Relaxed structures: La6PtSe5

One point defect at a time was put into La6PtSe5: Se vacancy (site 3 of 3); O interstitial. The perfect cell has 36 atoms. Its lattice was held, and the atoms relaxed.

La6PtSe5 (C2/m), relaxed in r2SCAN+rVV10:
{"group": "C2/m", "cell": {"a": 7.478, "b": 12.896, "c": 7.455, "beta": 109.58}, "sites": [["La", "4i", 0.2444, 0, 0.7524], ["La", "8j", 0.2434, 0.1629, 0.2437], ["Pt", "2a", 0, 0, 0], ["Se", "2d", 0, 0.5, 0.5], ["Se", "4g", 0, 0.3343, 0], ["Se", "4h", 0, 0.1715, 0.5]]}

A neutral Se vacancy (site 3 of 3) in La6PtSe5 (C2/m), 36-atom cell, relaxed in r2SCAN:
35
Lattice="1.2459 -6.4819 7.0563 1.2459 6.4819 7.0563 -10.0236 0 7.0615" pbc="T T T"
La -2.447 -0.005 1.738
Se -4.993 0.001 3.522
La -3.719 -2.111 5.345
La -0.058 -0.004 5.319
La -3.73 2.105 5.334
La 0.059 -4.415 5.363
Se -6.267 -2.145 7.058
Se 1.246 -2.145 7.059
Pt -2.511 0.011 7.058
Se -6.263 2.156 7.054
Se 1.242 2.156 7.062
La -1.302 -2.111 8.771
La -4.963 -0.004 8.797
La -1.291 2.105 8.782
Se -0.012 -4.265 10.579
Se -3.774 -2.23 10.581
Se -7.522 -0.012 10.589
Se -0.029 0.001 10.595
Se -3.763 2.217 10.593
Se -7.522 4.264 10.589
Se -0.002 4.252 10.591
La -6.207 -2.058 12.44
La 1.268 -2.118 12.37
La -2.574 -0.005 12.378
La -6.248 2.131 12.391
Se -1.265 -2.157 14.114
Pt -5.04 -0.002 14.133
Se -1.265 2.152 14.114
Pt -8.759 6.48 14.101
La -7.551 -4.351 15.843
La -3.834 2.067 15.81
La -7.592 4.423 15.793
La -3.797 -2.118 15.859
La -7.482 0.001 15.878
La -5.071 0.001 19.412

A neutral Se vacancy (site 3 of 3) in La6PtSe5 (C2/m), 36-atom cell, relaxed in PBEsol:
35
Lattice="1.23 -6.3768 6.9489 1.23 6.3768 6.9489 -9.8551 0 6.9468" pbc="T T T"
La -2.429 -0.004 1.731
La -3.671 -2.099 5.243
La -0.026 -0.004 5.219
La -3.682 2.099 5.233
La 0.015 4.274 5.229
La 0.036 -4.307 5.266
Se -6.16 -2.106 6.943
Pt -2.465 0.012 6.948
Se -6.159 2.115 6.941
Se 1.23 -2.106 6.953
Se 1.229 2.115 6.955
La -1.26 -2.099 8.653
La -4.904 -0.004 8.678
La -1.248 2.099 8.663
Se -3.687 -6.375 10.413
Se -0.004 -4.205 10.42
Se -3.706 -2.18 10.416
Se -7.393 -0.013 10.422
Se -0.013 0.002 10.432
Se -3.697 2.172 10.425
Se -7.393 4.213 10.422
Se 0.005 4.197 10.429
La -6.124 -2.073 12.212
La -2.501 -0.004 12.166
La -6.149 2.114 12.185
Se -1.235 -2.117 13.897
Pt -4.954 -0.007 13.909
Se -1.235 2.118 13.897
Pt -8.601 6.37 13.884
La -7.406 -4.263 15.607
La -3.715 -2.103 15.616
La -7.374 -0.004 15.636
La -3.736 2.069 15.579
La -7.431 4.304 15.58
La -4.951 -0.004 19.105

A neutral Se vacancy (site 3 of 3) in La6PtSe5 (C2/m), 36-atom cell, relaxed in r2SCAN+rVV10:
35
Lattice="1.2418 -6.4481 7.0233 1.2418 6.4481 7.0233 -9.9752 0 7.0258" pbc="T T T"
La -2.44 -0.004 1.735
Se -4.969 0.001 3.503
La 0.058 -4.381 5.331
La -3.704 -2.105 5.315
La -0.049 -0.003 5.288
La -3.715 2.101 5.304
Se -6.237 -2.13 7.02
Se 1.242 -2.13 7.028
Pt -2.497 0.011 7.024
Se -6.232 2.142 7.019
Se 1.238 2.142 7.029
La -1.29 -2.105 8.733
La -1.279 2.101 8.744
La -4.945 -0.003 8.76
Se -0.009 -4.243 10.53
Se -3.753 -2.216 10.53
Se -7.485 -0.012 10.537
Se -0.025 0.001 10.545
Se -3.744 2.205 10.541
Se -7.485 4.243 10.537
Se 0 4.233 10.542
La 1.264 -2.11 12.313
La -2.555 -0.004 12.313
La -6.218 2.122 12.33
La -6.185 -2.066 12.367
Se -1.255 -2.144 14.047
Se -1.255 2.14 14.047
Pt -8.713 6.443 14.035
Pt -5.015 -0.005 14.062
La -3.811 2.067 15.741
La -7.543 4.383 15.73
La -7.51 -4.326 15.768
La -3.775 -2.11 15.782
La -7.447 0.004 15.809
La -5.039 0.004 19.312

A neutral O interstitial in La6PtSe5 (C2/m), 36-atom cell, relaxed in r2SCAN:
37
Lattice="1.2459 -6.4819 7.0563 1.2459 6.4819 7.0563 -10.0236 0 7.0615" pbc="T T T"
Pt -0.014 -0.06 0.177
Se -1.203 2.17 3.521
La -3.7 -2.185 5.288
La -0.032 -0.06 5.33
La -3.7 2.065 5.288
Pt -2.497 -0.06 7.001
Se -6.248 2.063 6.996
Se -2.435 4.293 6.974
La -1.287 -2.198 8.706
La -4.935 -0.06 8.743
La -8.773 2.036 8.749
La -1.287 2.078 8.706
La -1.195 6.422 8.801
Se -7.341 -4.089 10.531
Se -3.743 -2.267 10.543
Se -0.236 -0.06 10.495
Se -3.743 2.148 10.543
Se -7.341 3.97 10.531
Se -7.482 -0.06 10.583
Se 0.043 4.192 10.577
Se -3.777 6.422 10.579
La 1.4 -2.025 12.265
La 1.4 1.905 12.265
La -2.567 -0.06 12.352
La -6.168 -2.094 12.454
La -6.168 1.975 12.454
Se -1.189 2.07 14.031
Se -8.74 -2.21 14.111
Se -8.74 2.09 14.111
Se -5.002 4.299 14.052
Pt -4.991 -0.06 14.183
La -3.74 -2.174 15.773
La -3.74 2.055 15.773
La -7.527 4.326 15.805
La -7.466 -0.06 16.112
O -7.471 -0.06 18.594
La -5.225 -0.06 19.313

A neutral O interstitial in La6PtSe5 (C2/m), 36-atom cell, relaxed in PBEsol:
37
Lattice="1.23 -6.3768 6.9489 1.23 6.3768 6.9489 -9.8551 0 6.9468" pbc="T T T"
Pt -0.02 -0.059 0.183
Se -1.182 2.126 3.472
La 0.005 -0.059 5.225
La -3.654 2.057 5.193
Pt -2.449 -0.059 6.893
Se -6.145 2.023 6.888
Se -2.381 4.229 6.861
La -1.245 -2.19 8.589
La -4.873 -0.059 8.63
La -8.615 2.02 8.622
La -1.245 2.073 8.589
La -4.87 4.203 8.59
La -1.203 6.318 8.694
Se -0.221 -0.059 10.332
Se -7.215 -4.051 10.352
Se -3.673 -2.216 10.381
Se -7.349 -0.059 10.413
Se -3.673 2.098 10.382
Se -7.215 3.933 10.352
Se 0.048 4.133 10.42
Se -3.719 6.318 10.42
La 1.371 -2.02 12.068
La 1.371 1.902 12.068
La -2.424 4.202 12.142
La -6.072 -2.091 12.236
La -2.509 -0.059 12.154
La -6.072 1.974 12.236
Se -1.151 2.03 13.81
Se -4.915 4.236 13.837
Se -8.587 -2.175 13.886
Se -8.587 2.058 13.886
Pt -4.905 -0.059 13.962
La -3.64 2.056 15.539
La -7.385 4.239 15.571
La -7.354 -0.059 15.854
O -7.347 -0.059 18.304
La -5.101 -0.059 19.008

A neutral O interstitial in La6PtSe5 (C2/m), 36-atom cell, relaxed in r2SCAN+rVV10:
37
Lattice="1.2418 -6.4481 7.0233 1.2418 6.4481 7.0233 -9.9752 0 7.0258" pbc="T T T"
Pt -0.015 -0.06 0.173
Se -1.196 2.157 3.506
La -0.023 -0.06 5.298
La -3.686 2.061 5.259
Se -2.42 4.272 6.939
Pt -2.484 -0.06 6.968
Se -6.219 2.05 6.962
La -1.275 -2.193 8.669
La -4.917 -0.06 8.708
La -8.729 2.028 8.707
La -1.275 2.074 8.669
La -1.193 6.389 8.767
Se -0.229 -0.06 10.445
Se -7.305 -4.073 10.478
Se -3.723 -2.253 10.493
Se -7.444 -0.06 10.531
Se -3.723 2.134 10.493
Se -7.305 3.954 10.478
Se 0.045 4.172 10.529
Se -3.76 6.389 10.529
La 1.391 -2.025 12.207
La 1.391 1.906 12.207
La -2.549 -0.06 12.289
La -2.444 4.268 12.282
La -6.139 -2.089 12.39
La -6.139 1.97 12.39
Se -8.696 -2.197 14.041
Se -8.696 2.078 14.041
Se -1.178 2.057 13.963
Se -4.977 4.279 13.985
Pt -4.966 -0.06 14.116
La -3.712 -2.171 15.699
La -3.712 2.052 15.699
La -7.487 4.301 15.731
La -7.433 -0.06 16.033
O -7.435 -0.06 18.51
La -5.186 -0.06 19.219
